Relaxed structures: Sn3SiO8

A uniaxial stress strained Sn3SiO8 along [11-20]. Positive strain is tensile. Indices refer to the conventional cell of the ordered crystal (R-3). On the cubic axes of the simpler crystal in which Si and Sn aren't told apart, [11-20] is of the type <110>. The atoms and the rest of the lattice relaxed, so that the only stress is the imposed one.

Sn3SiO8 (R-3), relaxed in vdW-DF-cx (SIESTA):
{"group": "R-3", "cell": {"a": 6.985, "c": 8.915}, "sites": [["O", "6c", 0, 0, 0.1393], ["O", "18f", 0.0523, 0.2481, 0.6077], ["Si", "3b", 0, 0, 0.5], ["Sn", "9d", 0, 0.5, 0.5]]}

Sn3SiO8 (R-3), +1% uniaxial strain along [11-20], relaxed in r2SCAN (VASP):
{"group": "P-1", "cell": {"a": 4.937, "b": 4.956, "c": 4.966, "alpha": 89.17, "beta": 88.22, "gamma": 88.33}, "sites": [["O", "2i", 0.1413, 0.1434, 0.1431], ["O", "2i", 0.1956, 0.3406, 0.6404], ["O", "2i", 0.3395, 0.6416, 0.1962], ["O", "2i", 0.3603, 0.8043, 0.6602], ["Si", "1h", 0.5, 0.5, 0.5], ["Sn", "1b", 0, 0, 0.5], ["Sn", "1c", 0, 0.5, 0], ["Sn", "1d", 0.5, 0, 0]]}

Sn3SiO8 (R-3), +1% uniaxial strain along [11-20], relaxed in PBE (VASP):
{"group": "P-1", "cell": {"a": 4.998, "b": 5.016, "c": 5.026, "alpha": 89.13, "beta": 88.17, "gamma": 88.28}, "sites": [["O", "2i", 0.1411, 0.1431, 0.1427], ["O", "2i", 0.1972, 0.3398, 0.6408], ["O", "2i", 0.3386, 0.642, 0.1979], ["O", "2i", 0.3599, 0.8027, 0.6611], ["Si", "1h", 0.5, 0.5, 0.5], ["Sn", "1b", 0, 0, 0.5], ["Sn", "1c", 0, 0.5, 0], ["Sn", "1d", 0.5, 0, 0]]}

Sn3SiO8 (R-3), +1% uniaxial strain along [11-20], relaxed in vdW-DF-cx (SIESTA):
{"group": "P-1", "cell": {"a": 5.0, "b": 5.02, "c": 5.03, "alpha": 89.16, "beta": 88.23, "gamma": 88.34}, "sites": [["O", "2i", 0.1384, 0.1405, 0.1401], ["O", "2i", 0.1962, 0.3407, 0.6402], ["O", "2i", 0.3396, 0.6416, 0.197], ["O", "2i", 0.3603, 0.8038, 0.6602], ["Si", "1h", 0.5, 0.5, 0.5], ["Sn", "1b", 0, 0, 0.5], ["Sn", "1c", 0, 0.5, 0], ["Sn", "1d", 0.5, 0, 0]]}

Sn3SiO8 (R-3), +2% uniaxial strain along [11-20], relaxed in r2SCAN (VASP):
{"group": "P-1", "cell": {"a": 4.929, "b": 4.966, "c": 4.988, "alpha": 89.92, "beta": 88.04, "gamma": 88.27}, "sites": [["O", "2i", 0.1404, 0.1445, 0.1437], ["O", "2i", 0.1955, 0.3412, 0.6402], ["O", "2i", 0.3389, 0.6428, 0.1966], ["O", "2i", 0.3611, 0.8044, 0.6604], ["Si", "1h", 0.5, 0.5, 0.5], ["Sn", "1b", 0, 0, 0.5], ["Sn", "1c", 0, 0.5, 0], ["Sn", "1d", 0.5, 0, 0]]}

Sn3SiO8 (R-3), +2% uniaxial strain along [11-20], relaxed in PBE (VASP):
{"group": "P-1", "cell": {"a": 4.99, "b": 5.026, "c": 5.047, "alpha": 89.9, "beta": 87.98, "gamma": 88.22}, "sites": [["O", "2i", 0.1402, 0.1442, 0.1434], ["O", "2i", 0.1972, 0.3404, 0.6406], ["O", "2i", 0.3379, 0.6432, 0.1983], ["O", "2i", 0.3608, 0.8027, 0.6613], ["Si", "1h", 0.5, 0.5, 0.5], ["Sn", "1b", 0, 0, 0.5], ["Sn", "1c", 0, 0.5, 0], ["Sn", "1d", 0.5, 0, 0]]}

Sn3SiO8 (R-3), +2% uniaxial strain along [11-20], relaxed in vdW-DF-cx (SIESTA):
{"group": "P-1", "cell": {"a": 4.99, "b": 5.031, "c": 5.054, "alpha": 89.9, "beta": 88.04, "gamma": 88.28}, "sites": [["O", "2i", 0.1375, 0.1418, 0.141], ["O", "2i", 0.1961, 0.3414, 0.6399], ["O", "2i", 0.339, 0.643, 0.1975], ["O", "2i", 0.361, 0.8038, 0.6604], ["Si", "1h", 0.5, 0.5, 0.5], ["Sn", "1b", 0, 0, 0.5], ["Sn", "1c", 0, 0.5, 0], ["Sn", "1d", 0.5, 0, 0]]}

Sn3SiO8 (R-3), +3% uniaxial strain along [11-20], relaxed in r2SCAN (VASP):
{"group": "P-1", "cell": {"a": 4.921, "b": 4.976, "c": 5.011, "alpha": 90.67, "beta": 92.15, "gamma": 91.78}, "sites": [["O", "2i", 0.1395, 0.8543, 0.8556], ["O", "2i", 0.1956, 0.6583, 0.3601], ["O", "2i", 0.3382, 0.3558, 0.803], ["O", "2i", 0.3618, 0.1957, 0.3394], ["Si", "1h", 0.5, 0.5, 0.5], ["Sn", "1b", 0, 0, 0.5], ["Sn", "1c", 0, 0.5, 0], ["Sn", "1d", 0.5, 0, 0]]}

Sn3SiO8 (R-3), +3% uniaxial strain along [11-20], relaxed in PBE (VASP):
{"group": "P-1", "cell": {"a": 4.983, "b": 5.035, "c": 5.071, "alpha": 90.65, "beta": 92.23, "gamma": 91.84}, "sites": [["O", "2i", 0.1393, 0.8546, 0.856], ["O", "2i", 0.1973, 0.659, 0.3597], ["O", "2i", 0.337, 0.3553, 0.8012], ["O", "2i", 0.3616, 0.1973, 0.3384], ["Si", "1h", 0.5, 0.5, 0.5], ["Sn", "1b", 0, 0, 0.5], ["Sn", "1c", 0, 0.5, 0], ["Sn", "1d", 0.5, 0, 0]]}

Sn3SiO8 (R-3), +3% uniaxial strain along [11-20], relaxed in vdW-DF-cx (SIESTA):
{"group": "P-1", "cell": {"a": 4.981, "b": 5.04, "c": 5.078, "alpha": 90.63, "beta": 92.15, "gamma": 91.77}, "sites": [["O", "2i", 0.1366, 0.8569, 0.8583], ["O", "2i", 0.196, 0.6579, 0.3605], ["O", "2i", 0.3383, 0.3555, 0.802], ["O", "2i", 0.3617, 0.1961, 0.3394], ["Si", "1h", 0.5, 0.5, 0.5], ["Sn", "1b", 0, 0, 0.5], ["Sn", "1c", 0, 0.5, 0], ["Sn", "1d", 0.5, 0, 0]]}

Sn3SiO8 (R-3), +3% uniaxial strain along [11-20], other dimensions held, relaxed in r2SCAN (VASP):
{"group": "P-1", "cell": {"a": 4.946, "b": 5.019, "c": 5.019, "alpha": 90.09, "beta": 91.58, "gamma": 91.58}, "sites": [["O", "2i", 0.1411, 0.8548, 0.8558], ["O", "2i", 0.1962, 0.6593, 0.3597], ["O", "2i", 0.3383, 0.3571, 0.8033], ["O", "2i", 0.3604, 0.1966, 0.3396], ["Si", "1h", 0.5, 0.5, 0.5], ["Sn", "1b", 0, 0, 0.5], ["Sn", "1c", 0, 0.5, 0], ["Sn", "1d", 0.5, 0, 0]]}

Sn3SiO8 (R-3), +3% uniaxial strain along [11-20], other dimensions held, relaxed in PBE (VASP):
{"group": "P-1", "cell": {"a": 5.006, "b": 5.079, "c": 5.079, "alpha": 90.05, "beta": 91.62, "gamma": 91.62}, "sites": [["O", "2i", 0.141, 0.8552, 0.8562], ["O", "2i", 0.1979, 0.66, 0.3594], ["O", "2i", 0.3372, 0.3568, 0.8016], ["O", "2i", 0.3601, 0.1983, 0.3388], ["Si", "1h", 0.5, 0.5, 0.5], ["Sn", "1b", 0, 0, 0.5], ["Sn", "1c", 0, 0.5, 0], ["Sn", "1d", 0.5, 0, 0]]}

Sn3SiO8 (R-3), +3% uniaxial strain along [11-20], other dimensions held, relaxed in vdW-DF-cx (SIESTA):
{"group": "P-1", "cell": {"a": 5.009, "b": 5.083, "c": 5.083, "alpha": 90.09, "beta": 91.58, "gamma": 91.58}, "sites": [["O", "2i", 0.1383, 0.8573, 0.8585], ["O", "2i", 0.1968, 0.659, 0.3599], ["O", "2i", 0.3383, 0.3567, 0.8022], ["O", "2i", 0.3604, 0.1973, 0.3395], ["Si", "1h", 0.5, 0.5, 0.5], ["Sn", "1b", 0, 0, 0.5], ["Sn", "1c", 0, 0.5, 0], ["Sn", "1d", 0.5, 0, 0]]}
